Trigonal Hf2Zr2TiSe10 from first principles

This crystal was derived from Hf2Zr2TiO10 (R-3m; itself made from ZrO2 by substitution) by replacing O by Se.

Structure relaxed by PBEsol in a DFT program. Also run on that structure: r2SCAN+rVV10. Relaxed separately: the machine-learned potential SevenNet-l3i5.

Computing times, on virtual CPUs of a shared Intel Xeon (Granite Rapids) server
Method | k-points | One run
PBEsol | 8×8×8 | 92 s on 12 CPUs
r2SCAN+rVV10 | 8×8×8 | 6.8 min on 2 CPUs
HSE06 | 4×4×4 | 5.5 min on 12 CPUs
SevenNet-l3i5 | n/a | under 1 s on 1 CPU
One run is the wall time to compute the 15-atom cell from scratch, at fixed geometry with those k-points, plus any analysis of its bands, orbitals and charges, which differs between methods.

The cell's proportions changed by 35% as it relaxed. A machine-learned potential finds that this structure, once disturbed, distorts and gains at least 245 meV per atom. The density of states is a broadened average over interpolated bands, and can be 20% or more from the value at the Fermi level itself.

{"space_group": "R-3m (No. 166, hexagonal axes)", "abc_angstrom": [4.924, 4.924, 44.311], "angles": [90, 90, 120], "sites": [["Se", "6c", 0, 0, 0.443], ["Se", "6c", 0, 0, 0.1615], ["Se", "6c", 0, 0, 0.2393], ["Se", "6c", 0, 0, 0.0417], ["Se", "6c", 0, 0, 0.3602], ["Ti", "3b", 0, 0, 0.5], ["Zr", "6c", 0, 0, 0.2999], ["Hf", "6c", 0, 0, 0.1017]]}

At 0 K, SevenNet-l3i5 finds it unstable, with imaginary vibration at the zone centre (down to 33i cm⁻¹).

Property | PBEsol | SevenNet-l3i5 | r2SCAN+rVV10
Formation energy (eV/atom) | −1.003 | −1.024 | n/a
Volume per atom (Å³) | 20.67 | 22.30 | n/a
Bulk modulus (GPa) | n/a | 81 | n/a
Density of states within 0.4 eV of E_F (states/eV per atom) | 0.42 | n/a | 0.34

It has no band gap in PBEsol, and the states at the Fermi level are mainly Se p, Ti d and Zr d.